Relaxed structures: Li3VO4

A uniaxial stress strained Li3VO4 along [010]. Positive strain is tensile. The atoms and the rest of the lattice relaxed, so that the only stress is the imposed one.

Li3VO4 (Pmn21), relaxed in PBE (VASP):
{"group": "Pmn2_1", "cell": {"a": 6.349, "b": 5.473, "c": 5.003}, "sites": [["Li", "2a", 0, 0.8347, 0.5096], ["Li", "4b", 0.2478, 0.6685, 0.0092], ["O", "2a", 0, 0.1733, 0.6561], ["O", "2a", 0, 0.8701, 0.1092], ["O", "4b", 0.2245, 0.3199, 0.1108], ["V", "2a", 0, 0.1704, 0.001]]}

Li3VO4 (Pmn21), -1.6% uniaxial strain along [010], relaxed in PBE (VASP):
{"group": "Pmn2_1", "cell": {"a": 6.383, "b": 5.385, "c": 5.023}, "sites": [["Li", "2a", 0, 0.8316, 0.5087], ["Li", "4b", 0.249, 0.6692, 0.0079], ["O", "2a", 0, 0.1736, 0.6573], ["O", "2a", 0, 0.8653, 0.1095], ["O", "4b", 0.2239, 0.3192, 0.1118], ["V", "2a", 0, 0.1698, 0.001]]}

Li3VO4 (Pmn21), -0.8% uniaxial strain along [010], relaxed in PBE (VASP):
{"group": "Pmn2_1", "cell": {"a": 6.365, "b": 5.429, "c": 5.013}, "sites": [["Li", "2a", 0, 0.8332, 0.5092], ["Li", "4b", 0.2484, 0.6688, 0.0085], ["O", "2a", 0, 0.1735, 0.6567], ["O", "2a", 0, 0.8677, 0.1093], ["O", "4b", 0.2242, 0.3196, 0.1113], ["V", "2a", 0, 0.1701, 0.001]]}

Li3VO4 (Pmn21), +0.8% uniaxial strain along [010], relaxed in PBE (VASP):
{"group": "Pmn2_1", "cell": {"a": 6.333, "b": 5.517, "c": 4.992}, "sites": [["Li", "2a", 0, 0.8362, 0.5101], ["Li", "4b", 0.2472, 0.6681, 0.0098], ["O", "2a", 0, 0.1733, 0.6555], ["O", "2a", 0, 0.8723, 0.1089], ["O", "4b", 0.2248, 0.3202, 0.1103], ["V", "2a", 0, 0.1707, 0.0011]]}

Li3VO4 (Pmn21), +1.6% uniaxial strain along [010], relaxed in PBE (VASP):
{"group": "Pmn2_1", "cell": {"a": 6.318, "b": 5.56, "c": 4.98}, "sites": [["Li", "2a", 0, 0.8378, 0.5107], ["Li", "4b", 0.2466, 0.6678, 0.0105], ["O", "2a", 0, 0.1733, 0.6548], ["O", "2a", 0, 0.8746, 0.1087], ["O", "4b", 0.2251, 0.3204, 0.1098], ["V", "2a", 0, 0.1709, 0.0011]]}

Li3VO4 (Pmn21), +1.6% uniaxial strain along [010], other dimensions held, relaxed in PBE (VASP):
{"group": "Pmn2_1", "cell": {"a": 6.349, "b": 5.56, "c": 5.003}, "sites": [["Li", "2a", 0, 0.8378, 0.5104], ["Li", "4b", 0.2469, 0.6682, 0.0102], ["O", "2a", 0, 0.1736, 0.656], ["O", "2a", 0, 0.8746, 0.1085], ["O", "4b", 0.2243, 0.3199, 0.1098], ["V", "2a", 0, 0.171, 0.001]]}
